Monoclinic BaSrIn2As2 from first principles

BaSrIn2As2 was built from BaSrAl2As2 (Pm; itself made from BaSi2 by substitution) by replacing Al by In.

How was it computed?
The geometry is from PBEsol (GPAW, 550 eV cutoff) under symmetry constraints. Single-point runs followed with r2SCAN (VASP). Values from the machine-learned potential MACE-MPA-0 follow a separate relaxation.

Computing times, on virtual CPUs of a shared server
Method | k-points | One run
PBEsol (GPAW) | 5×7×4 | 2.4 min on 2 CPUs
r2SCAN (VASP) | 5×7×4 | not given
MACE-MPA-0 | n/a | under 1 s on 1 CPU
One run is the wall time to compute the 6-atom cell from scratch, at fixed geometry with those k-points, plus any analysis of its bands, orbitals and charges, which differs between methods.

Where are the atoms?
{"space_group": "Pm (No. 6)", "abc_angstrom": [5.502, 4.363, 7.575], "angles": [90, 90.04, 90], "sites": [["In", "1b", 0.4113, 0.5, 0.8177], ["In", "1a", 0.3996, 0, 0.3489], ["As", "1a", 0.6496, 0, 0.6652], ["As", "1b", 0.603, 0.5, 0.1677], ["Sr", "1b", 0.9588, 0.5, 0.494], ["Ba", "1a", 0.9777, 0, 0.0065]]}

What is known of its stability?
At 0 K, MACE-MPA-0 finds no imaginary vibration in a supercell of 24 atoms.

What does the calculation predict?
Property | Method and value
Band gap (eV) | PBEsol gives 0.30, r2SCAN gives 0.43
Formation energy (eV/atom) | PBEsol gives −0.704, MACE-MPA-0 gives −0.689
Volume per atom (Å³) | PBEsol gives 30.31, MACE-MPA-0 gives 31.24
Bulk modulus (GPa) | MACE-MPA-0 gives 35
Harmonic-mean electron mass (m_e) | PBEsol gives 0.348

In PBEsol the gap is indirect; the valence edge is mainly As p and In s.